Relaxed structures: TiWPt2Al4

One point defect at a time was put into TiWPt2Al4: Al vacancy (site 2 of 4); Pt-on-Al antisite (site 4 of 4). The perfect cell has 32 atoms. Its lattice was held, and the atoms relaxed.

A neutral Al vacancy (site 2 of 4) in TiWPt2Al4 (Pmm2), 32-atom cell, relaxed in r2SCAN:
{"group": "Fmm2", "cell": {"a": 8.033, "b": 15.451, "c": 15.623}, "sites": [["Al", "4a", 0, 0, 0.2453], ["Al", "4a", 0, 0, 0.507], ["Al", "4a", 0, 0, 0.7439], ["Al", "8b", 0.25, 0.25, 0.367], ["Al", "8c", 0, 0.2478, 0.2432], ["Al", "8c", 0, 0.2488, 0.0066], ["Al", "8d", 0.2494, 0, 0.866], ["Al", "16e", 0.2438, 0.1192, 0.006], ["Pt", "8b", 0.25, 0.25, 0.1183], ["Pt", "8d", 0.2461, 0, 0.1226], ["Pt", "16e", 0.2481, 0.1263, 0.7524], ["Ti", "8c", 0, 0.1242, 0.8805], ["Ti", "8c", 0, 0.1252, 0.3838], ["W", "8c", 0, 0.1215, 0.1218], ["W", "8c", 0, 0.1251, 0.6226]]}

A neutral Al vacancy (site 2 of 4) in TiWPt2Al4 (Pmm2), 32-atom cell, relaxed in PBEsol:
{"group": "Fmm2", "cell": {"a": 8.007, "b": 15.423, "c": 15.563}, "sites": [["Al", "4a", 0, 0, 0.2556], ["Al", "4a", 0, 0, 0.4933], ["Al", "4a", 0, 0, 0.7531], ["Al", "8b", 0.25, 0.25, 0.1332], ["Al", "8c", 0, 0.2477, 0.7566], ["Al", "8c", 0, 0.2488, 0.9935], ["Al", "8d", 0.2482, 0, 0.1337], ["Al", "16e", 0.2429, 0.1189, 0.9942], ["Pt", "8b", 0.25, 0.25, 0.3812], ["Pt", "8d", 0.2448, 0, 0.877], ["Pt", "16e", 0.2478, 0.1262, 0.2487], ["Ti", "8c", 0, 0.1249, 0.1198], ["Ti", "8c", 0, 0.1251, 0.616], ["W", "8c", 0, 0.1209, 0.8777], ["W", "8c", 0, 0.1248, 0.3775]]}

A neutral Pt-on-Al antisite (site 4 of 4) in TiWPt2Al4 (Pmm2), 32-atom cell, relaxed in r2SCAN:
{"group": "Fmm2", "cell": {"a": 8.033, "b": 15.451, "c": 15.623}, "sites": [["Al", "4a", 0, 0, 0.0051], ["Al", "4a", 0, 0, 0.5056], ["Al", "4a", 0, 0, 0.7433], ["Al", "8b", 0.25, 0.25, 0.3665], ["Al", "8c", 0, 0.2491, 0.0072], ["Al", "8c", 0, 0.2493, 0.7453], ["Al", "8d", 0.2433, 0, 0.3633], ["Al", "16e", 0.2493, 0.1249, 0.0056], ["Pt", "4a", 0, 0, 0.2533], ["Pt", "8b", 0.25, 0.25, 0.1181], ["Pt", "8d", 0.2478, 0, 0.1158], ["Pt", "16e", 0.2455, 0.1258, 0.7511], ["Ti", "8c", 0, 0.1258, 0.8821], ["Ti", "8c", 0, 0.1289, 0.3845], ["W", "8c", 0, 0.1232, 0.1271], ["W", "8c", 0, 0.1256, 0.6232]]}

A neutral Pt-on-Al antisite (site 4 of 4) in TiWPt2Al4 (Pmm2), 32-atom cell, relaxed in PBEsol:
{"group": "Fmm2", "cell": {"a": 8.007, "b": 15.423, "c": 15.563}, "sites": [["Al", "4a", 0, 0, 0.256], ["Al", "4a", 0, 0, 0.4945], ["Al", "4a", 0, 0, 0.9951], ["Al", "8b", 0.25, 0.25, 0.1337], ["Al", "8c", 0, 0.249, 0.2544], ["Al", "8c", 0, 0.2492, 0.993], ["Al", "8d", 0.2432, 0, 0.6368], ["Al", "16e", 0.2493, 0.1249, 0.9944], ["Pt", "4a", 0, 0, 0.7477], ["Pt", "8b", 0.25, 0.25, 0.3813], ["Pt", "8d", 0.2472, 0, 0.8832], ["Pt", "16e", 0.2462, 0.1255, 0.2498], ["Ti", "8c", 0, 0.1257, 0.1178], ["Ti", "8c", 0, 0.1289, 0.6154], ["W", "8c", 0, 0.1233, 0.8727], ["W", "8c", 0, 0.1254, 0.3767]]}
